Computed properties of Pb3Ta2O8 (C2)

Pb3Ta2O8 was built from Pb3V2O8 (C2) by replacing V by Ta.

How was it computed?
PBEsol: plane-wave DFT (VASP), gave the structure
HSE06: hybrid DFT (VASP), at the PBEsol geometry
r2SCAN: meta-GGA DFT (VASP), at the PBEsol geometry

Computing times, on virtual CPUs of a shared server
Method | k-points | One run
PBEsol (VASP) | 5×5×4 | 3.3 min on 2 CPUs
r2SCAN (VASP) | 5×5×4 | 6 min on 2 CPUs
HSE06 (VASP) | 3×3×2 | 7.8 min on 4 CPUs
One run is the wall time to compute the 13-atom cell from scratch, at fixed geometry with those k-points, plus any analysis of its bands, orbitals and charges, which differs between methods.

The HSE06 k-mesh misses a band edge, which was reached by a step of 0.20 eV along the PBEsol bands. Spin-orbit coupling is left out of the properties listed below, though the crystal holds Pb. In PBEsol, the conduction edge lies off the points of symmetry and was only roughly located, which at times puts the electron mass 10% or more off.

Where are the atoms?
{"space_group": "C2 (No. 5)", "abc_angstrom": [9.901, 5.843, 7.774], "angles": [90, 120.18, 90], "sites": [["O", "4c", 0.2582, 0.3473, 0.041], ["O", "4c", 0.3082, 0.0579, 0.3545], ["O", "4c", 0.0592, 0.712, 0.2243], ["O", "4c", 0.0288, 0.2734, 0.3063], ["Ta", "4c", 0.3888, 0.0167, 0.1875], ["Pb", "4c", 0.2871, 0.4947, 0.4133], ["Pb", "2a", 0, 0.0193, 0]]}

What does the calculation predict?
Band gap (eV): PBEsol gives 2.89, HSE06 gives 4.06, r2SCAN gives 3.36
Formation energy (eV/atom): PBEsol gives −2.060
Volume per atom (Å³): PBEsol gives 14.95
Harmonic-mean electron mass (m_e): PBEsol gives 0.742
Harmonic-mean hole mass (m_e): PBEsol gives 1.26

In PBEsol the gap is indirect; the valence edge is mainly O p and Pb s; the conduction edge is mainly Pb p and Ta d. Local-orbital PBE in the program CP2K has no result, as it relaxes the crystal to another structure. The machine-learned potential PET-OMat-S has no result, as it relaxes the crystal to another structure.